AgPd2Sn (R3m)

AgPd2Sn was derived from AgCu2Sn (R3m; itself made from Cu3Sn by substitution) by replacing Cu by Pd.

PBEsol: plane-wave DFT (VASP), gave the structure
SevenNet-l3i5: machine-learned potential, relaxed for itself

Computing times, on virtual CPUs of a shared server
Method | k-points | One run
PBEsol (VASP) | 10×10×10 | 4.2 min on 2 CPUs
SevenNet-l3i5 | n/a | under 1 s on 1 CPU
One run is the wall time to compute the 8-atom cell from scratch, at fixed geometry with those k-points, plus any analysis of its bands, orbitals and charges, which differs between methods.

A machine-learned potential finds that this structure, once disturbed, distorts and gains at least 21 meV per atom. The density of states is a broadened average over interpolated bands, and can be 20% or more from the value at the Fermi level itself.

Property | PBEsol | SevenNet-l3i5
Formation energy (eV/atom) | −0.354 | −0.350
Volume per atom (Å³) | 16.44 | 17.37
Density of states at E_F (states/eV per atom) | 0.35 | n/a

It has no band gap in PBEsol.

At 0 K, SevenNet-l3i5 finds almost no stiffness against one strain.

Trigonal, R3m (No. 160, hexagonal axes), with a = 4.518 Å, c = 22.314 Å
Pd 3a (0, 0, 0.8769), 3a (0, 0, 0.7492), 3a (0, 0, 0.3718), 3a (0, 0, 0.1292)
Ag 3a (0, 0, 1/4), 3a (0, 0, 0.6222)
Sn 3a (0, 0, 0.0080), 3a (0, 0, 0.4928)